Relaxed structures from a DFT study of Ta on Cu's site in Cu2O (Pn-3m)

They can include metastable forms and reference structures, such as a clean host or a free molecule. Learned potentials proposed many of the starting structures, and made any amorphous part.

A periodic cell (Cu79O40Ta, atomic moments summing to 1.7 μB), relaxed in r2SCAN:
120
Lattice="4.2466 8.4931 8.4931 8.4931 -4.2466 8.4931 4.2466 8.4931 -8.4931" pbc="T T T"
Cu 6.092 8.356 -6.014
Cu 6.347 10.547 -4.249
Cu 6.373 6.233 -4.094
Cu 4.285 8.385 -4.062
O 5.266 5.188 -3.07
O 5.364 9.523 -3.039
Cu 8.55 6.262 -2.091
Cu 8.376 10.77 -2.14
Cu 6.383 4.174 -1.999
Cu 4.248 6.32 -2.025
Cu 6.423 8.452 -1.992
O 3.256 3.272 -1.151
O 7.496 7.333 -1.008
O 7.369 11.766 -0.969
Cu 10.518 6.488 -0.156
Cu 1.93 2.441 -0.132
Cu 4.266 4.274 0.014
Cu 8.546 8.44 0.032
Cu 10.579 10.661 -0.019
Cu 8.502 12.827 0.023
Cu 8.594 4.207 0.079
Cu 6.395 6.328 0.071
Cu 4.258 8.504 0.093
Cu 6.344 10.645 0.084
Ta 0.454 0.209 0.361
O 9.77 5.263 1.042
O 9.62 13.917 1.006
O 5.279 5.325 1.138
O 9.584 9.553 1.072
O 5.314 9.568 1.172
Cu 4.117 2.091 1.989
Cu 8.567 2.115 2.057
Cu 6.391 4.247 2.125
Cu 8.625 6.297 2.07
Cu 10.666 8.454 2.102
Cu 8.484 10.597 2.118
Cu 6.374 12.738 2.078
Cu 10.626 12.793 2.086
Cu 10.796 4.183 2.184
Cu 4.237 6.403 2.207
Cu 6.407 8.462 2.163
Cu 8.552 14.862 2.203
Cu 12.855 5.846 2.611
O 7.499 3.167 3.118
O 7.495 7.322 3.123
O 11.769 7.388 3.124
O 3.139 3.16 3.163
O 7.4 11.664 3.164
O 11.657 11.701 3.167
O 3.2 -1.231 3.339
O 11.68 3.032 3.384
Cu 6.307 2.204 4.129
Cu 8.296 0 4.153
Cu 8.573 4.195 4.201
Cu 4.146 4.289 4.228
Cu 6.359 6.352 4.204
Cu 10.693 6.356 4.201
Cu 8.519 8.412 4.203
Cu 12.726 8.501 4.228
Cu 10.597 10.602 4.201
Cu 4.166 0.015 4.25
Cu 10.508 2.001 4.326
Cu 6.375 10.592 4.265
Cu 8.462 12.679 4.283
Cu 12.772 12.684 4.271
O 5.125 1.274 5.18
O 9.657 5.242 5.249
O 9.356 0.971 5.312
O 5.191 5.406 5.279
O 9.545 9.522 5.261
O 13.747 9.585 5.326
O 13.89 13.701 5.34
O 5.339 9.568 5.396
Cu 8.405 -1.981 6.199
Cu 6.189 0.169 6.186
Cu 10.575 0.012 6.316
Cu 6.27 4.336 6.326
Cu 8.646 6.368 6.306
Cu 10.634 8.463 6.306
Cu 8.53 10.665 6.288
Cu 8.371 2.133 6.356
Cu 10.674 4.212 6.389
Cu 14.809 8.551 6.419
Cu 12.704 10.62 6.441
Cu 12.748 6.337 6.463
Cu 4.354 6.547 6.473
Cu 6.459 8.523 6.473
Cu 15.024 12.806 6.501
O 7.262 -0.9 7.197
O 7.339 3.271 7.379
O 7.67 7.449 7.388
O 11.647 7.433 7.449
O 11.7 3.177 7.519
O 11.686 11.628 7.602
O 16.191 11.905 7.678
Cu 8.355 0.148 8.3
Cu 8.451 4.273 8.45
Cu 6.534 6.385 8.401
Cu 10.588 2.11 8.529
Cu 10.625 6.328 8.507
Cu 12.736 8.525 8.46
Cu 10.464 10.513 8.466
Cu 15.051 10.735 8.597
Cu 7.358 8.766 8.944
O 8.707 -2.239 9.071
O 9.242 9.431 9.32
O 9.476 1.017 9.514
O 13.881 9.584 9.456
O 9.537 5.271 9.551
Cu 10.358 8.471 10.422
Cu 10.583 0.002 10.594
Cu 8.445 2.104 10.594
Cu 10.609 4.243 10.647
Cu 12.639 6.406 10.596
Cu 8.505 6.272 10.708
O 11.474 7.488 11.531
O 11.674 3.231 11.762
Cu 10.567 6.361 12.701
Cu 10.597 2.149 12.787
Cu 12.75 4.277 12.829

A periodic cell (Cu79O40Ta, charge -2), relaxed in r2SCAN:
120
Lattice="4.2466 8.4931 8.4931 8.4931 -4.2466 8.4931 4.2466 8.4931 -8.4931" pbc="T T T"
Cu 6.225 10.572 -4.334
Cu 6.327 6.373 -4.244
O 5.229 9.478 -3.239
O 5.327 5.288 -3.125
Cu 8.321 10.76 -2.151
Cu 6.308 8.488 -2.109
Cu 2.101 4.103 -1.995
Cu 6.441 4.292 -2.047
Cu 4.242 6.321 -2.032
Cu 8.448 6.349 -2.011
O 7.382 7.484 -0.991
O 7.369 11.841 -0.999
O 3.18 3.071 -0.909
Cu 10.419 6.423 0.008
Cu 6.383 10.677 0.049
Cu 10.565 10.677 0.002
Cu 6.508 2.195 0.06
Cu 4.221 4.229 0.066
Cu 8.651 4.291 0.148
Cu 6.314 6.421 0.079
Cu 4.278 8.442 0.097
Cu 8.452 8.561 0.075
Cu 8.512 12.85 0.055
Cu 2.449 1.595 0.225
O 5.266 5.324 1.133
O 5.396 9.525 1.094
O 9.566 9.589 1.141
O 9.675 13.802 1.123
O 5.45 1.186 1.185
O 9.594 5.375 1.317
Cu 12.714 6.363 1.555
Cu 11.116 4.188 1.714
Cu 8.394 15.138 1.739
Cu 1.763 -0.127 1.822
Cu 8.554 2.079 2.006
Cu 4.14 2.133 2.083
Cu 6.385 4.241 2.134
Cu 10.635 8.388 2.081
Cu 4.238 6.399 2.233
Cu 8.502 10.67 2.194
Cu 10.685 12.728 2.196
Cu 8.467 6.379 2.345
Cu 6.379 8.472 2.255
O 11.78 7.216 2.979
O 2.995 -1.033 3.074
O 7.462 3.09 3.106
O 2.993 3.184 3.087
O 7.384 11.729 3.218
O 11.788 11.678 3.238
O 11.55 2.93 3.387
O 7.364 7.41 3.403
Cu 3.998 0.078 4.123
Cu 6.276 2.144 4.149
Cu 10.718 6.214 4.109
Cu 12.675 8.365 4.111
Cu 8.497 4.114 4.23
Cu 4.035 4.233 4.189
Cu 8.403 -0.175 4.333
Cu 12.615 4.056 4.336
Cu 6.205 6.307 4.336
Cu 6.384 10.629 4.303
Cu 10.692 10.621 4.269
Cu 8.473 12.719 4.336
Cu 4.285 8.511 4.396
Cu 8.513 8.484 4.383
Cu 12.81 12.719 4.373
Cu 10.506 1.935 4.461
O 5.017 1.232 5.142
O 9.665 5.156 5.199
O 13.611 9.494 5.229
O 5.026 5.279 5.312
O 5.424 9.542 5.427
O 9.649 9.577 5.361
O 9.405 0.862 5.485
O 13.825 13.728 5.53
Cu 8.277 -2.097 6.199
Cu 6.014 0.13 6.215
Cu 6.192 4.276 6.324
Cu 8.803 6.292 6.344
Cu 8.361 2.088 6.401
Cu 10.652 4.145 6.397
Cu 12.736 6.32 6.372
Cu 3.712 6.376 6.358
Cu 6.802 8.536 6.365
Cu 10.706 8.505 6.437
Cu 14.779 8.61 6.377
Cu 12.726 10.642 6.386
Cu 8.52 10.58 6.456
Cu 14.929 12.53 6.602
O 7.028 -1.005 7.207
O 5.317 7.234 7.201
O 7.337 3.276 7.381
O 7.887 7.368 7.479
O 11.728 7.38 7.497
O 11.809 11.783 7.513
O 11.671 3.128 7.563
O 9.003 -2.46 8.203
Ta 4.373 8.419 8.237
Cu 8.108 0.047 8.312
Cu 15.045 10.959 8.43
Cu 10.495 2.048 8.479
Cu 8.444 4.285 8.49
Cu 12.816 8.508 8.469
Cu 6.69 6.308 8.574
Cu 10.674 6.305 8.579
Cu 8.751 8.536 8.584
O 9.324 0.957 9.396
O 13.932 9.621 9.401
O 9.552 5.267 9.631
Cu 10.403 -0.059 10.486
Cu 8.444 2.076 10.57
Cu 12.76 6.299 10.638
Cu 8.407 6.364 10.619
Cu 14.871 8.528 10.554
Cu 10.599 4.237 10.732
Cu 10.645 8.466 10.678
O 11.609 7.284 11.693
O 11.676 3.207 11.819
Cu 10.568 2.119 12.84
Cu 10.594 6.247 12.858

A periodic cell (Cu79O40Ta, charge -1, atomic moments summing to 0.8 μB), relaxed in r2SCAN:
120
Lattice="4.2466 8.4931 8.4931 8.4931 -4.2466 8.4931 4.2466 8.4931 -8.4931" pbc="T T T"
Cu 6.096 8.454 -5.984
Cu 6.348 10.553 -4.248
Cu 6.381 6.258 -4.134
Cu 4.285 8.398 -4.04
O 5.276 5.22 -3.093
O 5.355 9.566 -2.995
Cu 8.525 6.245 -2.097
Cu 8.375 10.786 -2.147
Cu 6.38 4.191 -2.019
Cu 4.249 6.338 -2.034
Cu 6.401 8.465 -1.981
O 3.279 3.376 -1.227
O 7.473 7.325 -1.02
O 7.383 11.792 -0.97
Cu 10.484 6.482 -0.179
Cu 2.115 2.367 -0.123
Cu 4.273 4.308 0.001
Cu 8.515 8.438 0.024
Cu 10.577 10.639 -0.037
Cu 8.51 12.856 0.027
Cu 8.583 4.204 0.065
Cu 6.379 6.332 0.077
Cu 4.257 8.496 0.101
Cu 6.354 10.657 0.065
Ta 0.491 0.305 0.385
O 9.757 5.26 1.031
O 9.632 13.924 1.026
O 9.554 9.56 1.059
O 5.282 5.325 1.159
O 5.336 9.566 1.154
Cu 4.085 2.052 1.951
Cu 8.599 2.093 2.024
Cu 6.383 4.213 2.119
Cu 8.62 6.292 2.067
Cu 10.64 8.459 2.083
Cu 8.472 10.613 2.114
Cu 6.393 12.774 2.052
Cu 10.628 12.785 2.095
Cu 10.83 4.196 2.157
Cu 4.235 6.377 2.246
Cu 6.425 8.466 2.156
Cu 8.565 14.893 2.211
Cu 12.86 5.877 2.626
O 7.499 3.118 3.082
O 7.498 7.319 3.128
O 11.729 7.391 3.112
O 3.163 3.153 3.159
O 7.39 11.685 3.157
O 11.66 11.672 3.157
O 3.203 -1.223 3.277
O 11.667 3.038 3.393
Cu 8.262 -0.048 4.123
Cu 6.294 2.179 4.093
Cu 4.156 0.018 4.211
Cu 8.571 4.144 4.172
Cu 4.151 4.288 4.225
Cu 10.689 6.321 4.187
Cu 6.357 6.358 4.213
Cu 8.512 8.409 4.215
Cu 12.703 8.48 4.218
Cu 10.596 10.591 4.205
Cu 10.465 2.001 4.277
Cu 4.266 8.53 4.341
Cu 6.366 10.604 4.252
Cu 12.755 12.65 4.286
Cu 8.462 12.704 4.269
O 5.09 1.287 5.15
O 9.308 0.958 5.248
O 9.682 5.166 5.218
O 5.191 5.402 5.282
O 9.536 9.52 5.267
O 13.718 9.563 5.319
O 5.335 9.591 5.396
O 13.87 13.666 5.356
Cu 6.149 0.177 6.149
Cu 8.368 -1.976 6.184
Cu 10.54 0.046 6.263
Cu 8.326 2.09 6.318
Cu 6.274 4.331 6.327
Cu 8.671 6.286 6.273
Cu 10.611 8.46 6.325
Cu 8.511 10.681 6.264
Cu 10.687 4.158 6.391
Cu 6.484 8.532 6.449
Cu 14.795 8.534 6.403
Cu 12.671 10.602 6.426
Cu 12.758 6.387 6.51
Cu 4.396 6.564 6.483
Cu 15.053 12.813 6.501
O 7.204 -0.901 7.162
O 7.677 7.368 7.321
O 7.339 3.244 7.364
O 11.613 7.443 7.49
O 11.691 3.146 7.56
O 11.67 11.63 7.585
O 16.26 11.96 7.67
Cu 8.311 0.103 8.298
Cu 6.547 6.356 8.388
Cu 12.747 8.544 8.447
Cu 10.564 2.072 8.549
Cu 8.464 4.212 8.454
Cu 10.61 6.281 8.509
Cu 10.467 10.497 8.46
Cu 15.107 10.797 8.584
Cu 7.374 8.73 8.897
O 8.732 -2.142 8.989
O 9.263 9.392 9.303
O 13.93 9.609 9.394
O 9.453 0.959 9.508
O 9.543 5.207 9.559
Cu 10.354 8.428 10.41
Cu 10.579 -0.047 10.578
Cu 8.444 2.068 10.586
Cu 12.655 6.378 10.596
Cu 10.602 4.195 10.673
Cu 8.496 6.235 10.678
O 11.452 7.419 11.519
O 11.68 3.21 11.798
Cu 10.538 6.306 12.695
Cu 10.591 2.122 12.803

A periodic cell (Cu79O40Ta, charge +1, atomic moments summing to 2.4 μB), relaxed in r2SCAN:
120
Lattice="4.2466 8.4931 8.4931 8.4931 -4.2466 8.4931 4.2466 8.4931 -8.4931" pbc="T T T"
Cu 6.383 6.362 -4.255
Cu 6.387 10.609 -4.272
Cu 4.249 8.473 -4.223
O 5.311 5.302 -3.213
O 5.322 9.562 -3.21
Cu 6.375 4.23 -2.163
Cu 2.157 4.26 -2.174
Cu 8.453 6.391 -2.156
Cu 6.397 12.727 -2.154
Cu 4.261 6.365 -2.142
Cu 6.377 8.505 -2.137
Cu 8.508 10.599 -2.144
O 3.266 3.218 -1.151
O 7.419 7.436 -1.064
O 7.455 11.676 -1.09
Cu 2.214 2.18 -0.068
Cu 8.481 4.218 -0.021
Cu 4.297 4.264 -0.048
Cu 10.689 6.276 0.01
Cu 6.377 6.365 0.003
Cu 4.275 8.498 -0.012
Cu 8.495 8.48 -0.011
Cu 6.392 10.618 -0.025
Cu 8.522 12.703 -0.009
Ta 8.502 16.926 0.029
O 9.569 9.519 1.05
O 5.338 9.559 1.043
O 5.345 1.055 1.054
O 1.157 1.163 1.055
O 5.335 5.289 1.065
O 9.546 5.259 1.051
O 9.576 13.758 1.061
Cu 2.158 -0.008 2.096
Cu 4.274 2.112 2.103
Cu 8.502 2.093 2.141
Cu 2.152 4.238 2.093
Cu 6.394 4.224 2.121
Cu 10.699 4.206 2.054
Cu 4.26 6.349 2.112
Cu 8.481 6.316 2.108
Cu 12.701 6.367 2.107
Cu 6.387 8.487 2.102
Cu 10.611 8.475 2.139
Cu 8.508 10.586 2.106
Cu 6.387 12.706 2.13
Cu 10.631 12.691 2.117
Cu 8.512 14.907 2.059
O 3.194 -1.075 3.173
O 3.197 3.166 3.151
O 7.444 3.163 3.19
O 11.692 3.153 3.216
O 7.432 7.404 3.156
O 11.666 7.414 3.204
O 7.457 11.645 3.177
O 11.688 11.623 3.176
Cu 4.254 -0.013 4.238
Cu 8.496 -0.012 4.242
Cu 6.389 2.093 4.248
Cu 4.267 4.216 4.22
Cu 6.394 6.32 4.207
Cu 8.506 8.441 4.22
Cu 4.259 8.495 4.207
Cu 12.753 8.475 4.243
Cu 6.382 10.592 4.234
Cu 10.621 10.564 4.233
Cu 8.511 12.714 4.23
Cu 12.719 12.734 4.21
Cu 10.606 2.113 4.264
Cu 8.501 4.222 4.255
Cu 10.62 6.35 4.272
O 5.324 1.032 5.305
O 9.529 1.057 5.313
O 5.352 5.256 5.281
O 9.561 5.279 5.317
O 5.314 9.534 5.291
O 9.574 9.483 5.288
O 13.829 9.544 5.287
O 13.749 13.84 5.255
Cu 4.318 6.351 6.332
Cu 8.551 10.605 6.313
Cu 12.751 10.596 6.337
Cu 14.803 12.762 6.296
Cu 8.502 -2.191 6.416
Cu 6.374 -0.03 6.379
Cu 8.497 2.126 6.39
Cu 6.402 4.204 6.357
Cu 10.627 4.226 6.376
Cu 8.522 6.357 6.383
Cu 12.769 6.374 6.362
Cu 6.318 8.46 6.417
Cu 10.64 8.451 6.372
O 15.858 11.628 7.306
O 7.445 -1.077 7.444
O 11.713 3.183 7.426
O 7.466 7.426 7.436
O 11.72 7.424 7.445
O 11.687 11.659 7.387
O 7.446 3.18 7.463
Cu 8.509 0.007 8.475
Cu 6.388 2.095 8.498
Cu 10.657 2.117 8.482
Cu 8.516 4.241 8.507
Cu 6.324 6.416 8.493
Cu 10.648 6.363 8.495
Cu 8.545 8.485 8.478
Cu 12.776 8.491 8.501
Cu 10.643 10.604 8.471
Cu 14.862 10.617 8.508
O 9.588 1.051 9.529
O 9.575 5.311 9.552
O 13.829 9.543 9.58
Cu 8.523 2.097 10.602
Cu 10.626 4.233 10.604
Cu 8.522 6.36 10.625
Cu 12.772 6.356 10.61
Cu 10.649 8.488 10.614
O 11.692 3.172 11.659
O 11.706 7.412 11.666
Cu 10.622 2.11 12.701
Cu 10.6 6.383 12.705

A periodic cell (Cu79O40Ta, charge +3, atomic moments summing to 0.9 μB), relaxed in r2SCAN:
120
Lattice="4.2466 8.4931 8.4931 8.4931 -4.2466 8.4931 4.2466 8.4931 -8.4931" pbc="T T T"
Cu 6.323 10.628 -4.281
Cu 6.41 6.386 -4.224
O 5.268 5.348 -3.225
O 5.302 9.587 -3.168
Cu 6.293 4.233 -2.185
Cu 4.218 6.407 -2.152
Cu 8.51 6.36 -2.078
Cu 6.378 8.51 -2.13
Cu 8.618 10.556 -2.079
Cu 6.421 12.739 -2.135
O 3.106 3.176 -1.131
O 7.392 7.406 -1.054
O 7.532 11.697 -1.118
Cu 4.19 4.232 -0.072
Cu 6.424 10.656 -0.079
Cu 2.255 1.987 0.008
Cu 8.311 4.193 0.002
Cu 6.304 6.34 -0.008
Cu 8.482 8.452 -0.012
Cu 8.531 12.795 -0.028
Cu 10.157 6.54 0.136
O 5.271 5.229 1.038
O 5.347 9.584 0.955
O 1.054 0.934 1.067
O 5.33 1.04 1.108
O 9.553 9.497 1.055
O 9.588 13.796 1.1
O 9.269 5.241 1.158
Cu 4.214 2.109 2.096
Cu 8.48 2.146 2.083
Cu 6.315 4.179 2.142
Cu 10.59 4.315 2.065
Cu 4.189 6.285 2.085
Cu 10.587 8.422 2.123
Cu 6.322 8.523 2.101
Cu 8.495 10.617 2.07
Cu 10.639 12.697 2.14
Cu 2.183 -0.054 2.181
Cu 8.266 6.323 2.244
Cu 8.534 14.861 2.161
Cu 12.757 6.221 2.293
O 7.438 11.767 3.049
O 11.711 3.282 3.104
O 7.384 3.117 3.211
O 3.154 3.178 3.15
O 11.646 7.386 3.213
O 11.712 11.63 3.187
O 3.288 -1.038 3.277
O 7.279 7.471 3.274
Cu 4.26 8.426 4.101
Cu 6.413 10.621 4.055
Cu 8.52 -0.011 4.223
Cu 10.642 2.203 4.165
Cu 12.759 4.292 4.229
Cu 10.616 10.584 4.228
Cu 12.748 12.731 4.246
Cu 8.481 12.801 4.158
Cu 4.196 4.225 4.261
Cu 8.409 4.228 4.272
Cu 6.259 6.347 4.32
Cu 10.548 6.376 4.302
Cu 8.418 8.508 4.28
Cu 12.703 8.482 4.264
Cu 4.377 -0.041 4.375
Cu 6.433 2.026 4.355
O 5.385 9.492 5.08
O 9.569 1.125 5.217
O 9.453 5.318 5.332
O 9.542 9.546 5.3
O 13.805 9.524 5.322
O 13.809 13.792 5.329
O 5.223 5.264 5.393
O 5.488 0.916 5.491
Cu 8.613 -1.914 5.929
Cu 10.553 -0.004 6.284
Cu 6.346 8.535 6.337
Cu 8.478 10.642 6.324
Cu 12.759 10.632 6.342
Cu 14.823 12.573 6.284
Cu 8.517 2.124 6.352
Cu 6.346 4.195 6.403
Cu 10.558 4.261 6.36
Cu 8.418 6.414 6.399
Cu 12.732 6.403 6.395
Cu 10.599 8.488 6.376
Cu 6.465 -0.302 6.501
Cu 4.302 6.447 6.485
O 11.598 11.636 7.344
O 7.441 3.131 7.446
O 11.644 3.205 7.408
O 7.37 7.5 7.474
O 11.68 7.47 7.465
O 16.142 11.988 7.538
O 7.534 -1.505 7.568
Ta 8.198 -3.277 8.205
Cu 10.589 2.105 8.446
Cu 12.74 4.268 8.435
Cu 8.521 -0.169 8.485
Cu 6.412 2.052 8.517
Cu 8.491 4.225 8.495
Cu 6.42 6.337 8.531
Cu 10.625 6.384 8.508
Cu 12.767 8.58 8.454
Cu 10.603 10.571 8.474
Cu 15.022 10.807 8.509
Cu 8.472 8.502 8.557
O 13.848 9.712 9.435
O 9.518 1.008 9.478
O 9.539 5.318 9.54
Cu 12.779 6.373 10.541
Cu 14.888 8.606 10.482
Cu 10.59 -0.032 10.555
Cu 8.479 2.069 10.577
Cu 10.582 4.212 10.569
Cu 8.527 6.366 10.661
Cu 10.641 8.466 10.66
O 11.618 3.118 11.624
O 11.728 7.378 11.677
Cu 10.599 2.12 12.773
Cu 10.659 6.346 12.766

A periodic cell (Cu79O40Ta, atomic moments summing to 1.6 μB), relaxed in r2SCAN:
120
Lattice="4.2466 8.4931 8.4931 8.4931 -4.2466 8.4931 4.2466 8.4931 -8.4931" pbc="T T T"
Cu 4.241 8.47 -4.335
Cu 6.37 10.616 -4.283
Cu 6.392 6.379 -4.227
O 5.265 9.559 -3.253
O 5.296 5.329 -3.16
Cu 6.309 4.223 -2.107
Cu 4.222 6.411 -2.131
Cu 8.418 6.438 -2.118
Cu 6.301 8.519 -2.133
Cu 8.506 10.746 -2.075
O 3.11 3.196 -1.092
O 7.341 7.467 -1.03
O 7.503 11.871 -1.006
Cu 2.058 2.049 -0.102
Cu 4.202 4.21 0.001
Cu 8.416 4.198 -0.027
Cu 10.48 6.279 0.001
Cu 6.315 6.35 0.021
Cu 8.462 8.475 0.027
Cu 10.628 10.548 -0.01
Cu 6.435 10.736 -0.019
Cu 8.721 12.631 0.172
O 8.255 15.196 0.204
O 1.002 0.936 0.952
O 5.238 1.008 1.047
O 5.37 9.6 0.974
O 5.289 5.24 1.078
O 9.35 5.318 1.127
O 9.582 9.481 1.084
O 9.879 13.519 1.334
Cu 8.565 2.111 2.011
Cu 10.611 4.243 1.999
Cu 6.458 12.854 1.973
Cu 2.144 -0.011 2.112
Cu 4.241 2.107 2.141
Cu 2.164 4.209 2.079
Cu 6.365 4.163 2.116
Cu 12.639 6.196 2.059
Cu 4.214 6.34 2.087
Cu 10.601 8.381 2.14
Cu 6.311 8.501 2.12
Cu 8.512 10.6 2.098
Cu 8.283 6.325 2.223
Cu 8.715 14.651 2.31
Cu 10.914 12.454 2.359
O 11.737 3.163 3.033
O 7.453 3.076 3.134
O 7.462 11.755 3.084
O 3.226 -1.039 3.21
O 3.228 3.215 3.214
O 11.635 7.269 3.174
O 7.21 7.38 3.282
O 11.932 11.382 3.42
Cu 10.649 2.148 4.121
Cu 6.381 10.697 4.121
Cu 8.508 0.021 4.177
Cu 6.368 2.085 4.247
Cu 8.403 4.204 4.242
Cu 12.71 8.354 4.208
Cu 8.486 12.788 4.223
Cu 4.255 0.047 4.286
Cu 10.512 6.298 4.26
Cu 8.344 8.423 4.285
Cu 10.647 10.437 4.344
Cu 4.174 4.305 4.382
Cu 6.155 6.362 4.408
Cu 12.831 12.695 4.356
O 9.569 1.115 5.213
O 13.753 9.477 5.22
O 5.302 9.637 5.152
O 9.394 5.309 5.338
O 9.437 9.464 5.334
O 13.787 13.907 5.346
O 5.285 1.115 5.384
O 5.08 5.405 5.56
Cu 3.835 6.791 6.144
Cu 8.42 -2.126 6.236
Cu 10.606 0.041 6.296
Cu 8.478 2.136 6.296
Cu 12.723 6.382 6.334
Cu 12.726 10.564 6.325
Cu 6.32 -0.02 6.415
Cu 10.533 4.273 6.355
Cu 8.313 6.375 6.398
Cu 6.095 8.473 6.409
Cu 10.569 8.463 6.397
Cu 14.893 8.613 6.386
Cu 8.414 10.597 6.361
Cu 14.846 12.679 6.388
Cu 6.242 4.301 6.49
O 7.354 -1.192 7.419
O 7.398 3.147 7.39
O 11.646 3.242 7.403
O 11.719 7.466 7.441
O 11.614 11.606 7.389
O 7.239 7.424 7.473
Cu 14.637 10.916 7.99
Ta 16.707 12.675 8.253
Cu 8.466 -0.108 8.417
Cu 10.603 2.107 8.418
Cu 8.477 4.221 8.441
Cu 12.754 4.292 8.442
Cu 12.828 8.567 8.437
Cu 10.647 6.381 8.475
Cu 8.375 8.464 8.489
Cu 10.55 10.563 8.472
Cu 6.544 6.156 8.655
O 9.587 0.942 9.427
O 13.946 9.7 9.367
O 9.537 5.318 9.49
Cu 10.596 4.239 10.523
Cu 12.778 6.386 10.546
Cu 8.607 1.938 10.631
Cu 8.523 6.383 10.616
Cu 10.592 8.465 10.591
O 11.629 3.176 11.603
O 11.699 7.418 11.632
Cu 10.587 2.093 12.691
Cu 12.674 4.269 12.674
Cu 10.59 6.414 12.712

A periodic cell (Cu35O18Ta, charge -1, atomic moments summing to 0.8 μB), relaxed in r2SCAN:
54
Lattice="0 -4.2466 -8.4931 -8.4931 0 4.2466 -4.2466 8.4931 0" pbc="T T T"
O -3.254 1.171 -7.115
Cu -4.045 3.013 -6.475
Cu -4.189 -2.118 -6.35
Cu -2.141 -0.038 -6.24
Cu -6.414 4.104 -6.22
O -0.985 -1.192 -5.339
O -5.341 -1.12 -5.291
O -9.539 2.928 -5.321
O -5.494 2.901 -5.071
Cu -8.665 -0.07 -4.44
Ta -8.149 -3.877 -4.176
Cu -5.933 -2.616 -4.247
Cu -2.044 -2.195 -4.226
Cu -4.286 -0.074 -4.202
Cu -8.458 4.009 -4.173
Cu -6.597 1.828 -4.111
Cu -10.629 2.073 -4.062
Cu -4.431 4.083 -4.085
O -8.738 -2.269 -3.62
O -3.227 1.102 -3.237
O -7.345 5.198 -3.186
O -7.68 0.754 -3.08
Cu -10.463 4.35 -2.43
Cu -2.061 0.156 -2.157
Cu -8.488 6.3 -2.204
Cu -4.242 6.542 -2.193
Cu -6.364 -0.07 -2.088
Cu -8.584 2.026 -2.074
Cu -4.211 2.171 -2.068
Cu -6.252 4.275 -2.038
Cu -8.434 -2.848 -1.731
O -5.151 -1.025 -1.069
O -9.521 3.262 -1.069
O -5.125 7.708 -1.048
O -5.197 3.256 -0.924
Cu -2.292 2.206 -0.173
Cu -10.606 6.386 -0.168
Cu -8.349 4.295 -0.09
Cu -8.463 -0.062 -0.049
Cu -6.309 2.13 0.036
Cu -10.608 2.173 -0.035
Cu -4.121 0.008 0.056
Cu -6.077 6.577 0.132
Cu -4.186 4.323 0.221
O -11.826 5.448 0.879
O -7.224 5.353 0.945
O -7.366 0.989 1.028
O -3.072 1.065 1.134
Cu -10.745 4.343 1.842
Cu -8.53 2.175 1.873
Cu -6.373 4.191 2.113
Cu -8.405 6.212 2.09
Cu -6.308 -0.047 2.207
O -9.732 3.225 2.836

A periodic cell (Cu79O40Ta, charge -1, atomic moments summing to 0.8 μB), relaxed in r2SCAN:
120
Lattice="4.2466 8.4931 8.4931 8.4931 -4.2466 8.4931 4.2466 8.4931 -8.4931" pbc="T T T"
Cu 4.458 7.365 -6.484
Cu 6.356 6.398 -4.262
Cu 6.303 10.53 -4.316
O 5.286 5.35 -3.177
O 5.258 9.518 -3.152
Cu 6.383 4.287 -2.143
Cu 4.203 6.356 -2.062
Cu 8.455 6.37 -2.129
Cu 6.346 8.497 -2.087
Cu 8.414 10.775 -2.092
Cu 6.406 12.795 -2.032
O 3.249 3.169 -1.053
O 7.434 7.466 -1.031
O 7.498 11.833 -0.899
Cu 10.398 6.48 -0.236
Cu 2.545 1.68 -0.057
Cu 4.28 4.242 0.012
Cu 8.565 4.276 -0.017
Cu 6.369 6.393 0.023
Cu 4.244 8.451 0.046
Ta 0.304 0.45 0.055
Cu 8.529 8.468 0.071
Cu 10.579 10.568 0.069
Cu 6.423 10.677 0.063
Cu 8.483 12.928 0.221
O 12.425 6.293 0.621
O 5.379 1.057 0.964
O 5.386 9.507 1.043
O 5.333 5.303 1.092
O 9.65 5.299 1.052
O 9.596 9.479 1.193
O 9.403 14.025 1.367
Cu 2.26 0.186 1.783
Cu 4.197 2.051 2.036
Cu 8.597 2.1 2.037
Cu 2.075 4.141 2.089
Cu 6.416 4.208 2.101
Cu 8.564 6.319 2.13
Cu 6.434 8.456 2.142
Cu 6.375 12.731 2.123
Cu 10.587 4.151 2.224
Cu 4.234 6.334 2.151
Cu 10.697 8.364 2.199
Cu 8.511 10.584 2.202
Cu 10.518 12.815 2.199
Cu 12.864 5.666 2.512
O 3.116 -1.066 3.084
O 7.48 3.1 3.116
O 11.649 11.625 3.071
O 3.173 3.134 3.173
O 11.819 7.263 3.176
O 7.479 7.365 3.206
O 7.41 11.664 3.222
O 11.521 2.994 3.404
Cu 4.092 0.061 4.132
Cu 6.271 2.169 4.135
Cu 8.408 -0.116 4.201
Cu 4.187 4.245 4.24
Cu 8.535 4.16 4.194
Cu 10.697 6.275 4.233
Cu 4.272 8.455 4.237
Cu 10.627 10.575 4.199
Cu 12.688 12.677 4.173
Cu 6.377 6.328 4.254
Cu 8.538 8.434 4.271
Cu 12.769 8.39 4.258
Cu 6.363 10.561 4.26
Cu 8.473 12.696 4.329
Cu 10.491 1.911 4.407
Cu 12.599 4.101 4.445
O 5.039 1.262 5.152
O 9.608 5.202 5.274
O 5.238 5.33 5.311
O 5.331 9.485 5.338
O 9.606 9.512 5.316
O 13.803 9.495 5.321
O 13.708 13.763 5.258
O 9.378 0.876 5.408
Cu 6.136 0.145 6.096
Cu 8.386 -2.065 6.153
Cu 8.559 10.632 6.343
Cu 12.762 10.622 6.331
Cu 10.556 -0.102 6.439
Cu 8.357 2.031 6.426
Cu 10.596 4.154 6.432
Cu 6.291 4.252 6.37
Cu 8.501 6.184 6.354
Cu 12.744 6.354 6.437
Cu 4.297 6.503 6.381
Cu 10.653 8.457 6.408
Cu 14.896 12.859 6.351
Cu 6.452 8.46 6.46
O 7.197 -0.954 7.064
O 7.317 3.17 7.442
O 7.459 7.202 7.448
O 11.746 11.734 7.384
O 16.116 11.964 7.448
O 11.719 7.437 7.518
O 11.62 3.109 7.561
Cu 8.296 -0.01 8.271
Cu 10.715 10.627 8.446
Cu 10.529 1.988 8.54
Cu 8.44 4.192 8.489
Cu 10.615 6.34 8.514
Cu 8.565 8.325 8.489
Cu 12.845 8.547 8.479
Cu 15.1 10.837 8.569
Cu 6.314 6.378 8.668
O 9.436 0.847 9.484
O 9.53 5.248 9.535
O 13.992 9.626 9.454
Cu 8.431 1.996 10.528
Cu 10.639 8.458 10.523
Cu 10.584 4.185 10.608
Cu 8.47 6.337 10.595
Cu 12.776 6.303 10.578
O 11.628 7.33 11.58
O 11.658 3.158 11.697
Cu 10.52 6.312 12.651
Cu 10.61 2.077 12.755
